Relaxed structures: MgS

Films of MgS with (110) faces were cut to different thicknesses. Each has the bulk's composition, and bare surfaces. The in-plane lattice was held at the bulk's, and all atoms relaxed.

The (110) surface of MgS (Fm-3m), 3.7 Å film, relaxed in PBEsol (VASP):
4
Lattice="5.1784 0 0 0 3.6617 0 0 0 14.8308" pbc="T T F"
S 0 1.831 6.355
Mg 2.589 1.831 6.95
Mg 0 0 7.881
S 2.589 0 8.476

The (110) surface of MgS (Fm-3m), 14.6 Å film, relaxed in PBEsol (VASP):
16
Lattice="5.1784 0 0 0 3.6617 0 0 0 25.8159" pbc="T T F"
S 0 1.831 6.43
Mg 2.589 1.831 6.749
Mg 0 0 8.148
S 2.589 0 8.364
S 0 1.831 10.13
Mg 2.589 1.831 10.251
Mg 0 0 11.926
S 2.589 0 12.019
S 0 1.831 13.797
Mg 2.589 1.831 13.89
Mg 0 0 15.565
S 2.589 0 15.686
S 0 1.831 17.452
Mg 2.589 1.831 17.668
Mg 0 0 19.067
S 2.589 0 19.386

The (110) surface of MgS (Fm-3m), 20.1 Å film, relaxed in PBEsol (VASP):
22
Lattice="5.1784 0 0 0 3.6617 0 0 0 31.3084" pbc="T T F"
S 0 1.831 6.435
Mg 2.589 1.831 6.744
Mg 0 0 8.156
S 2.589 0 8.359
S 0 1.831 10.139
Mg 2.589 1.831 10.236
Mg 0 0 11.953
S 2.589 0 12.006
S 0 1.831 13.817
Mg 2.589 1.831 13.839
Mg 0 0 15.654
S 2.589 0 15.654
S 0 1.831 17.491
Mg 2.589 1.831 17.47
S 2.589 0 19.302
Mg 0 0 19.356
Mg 2.589 1.831 21.072
S 0 1.831 21.17
S 2.589 0 22.949
Mg 0 0 23.152
Mg 2.589 1.831 24.565
S 0 1.831 24.874
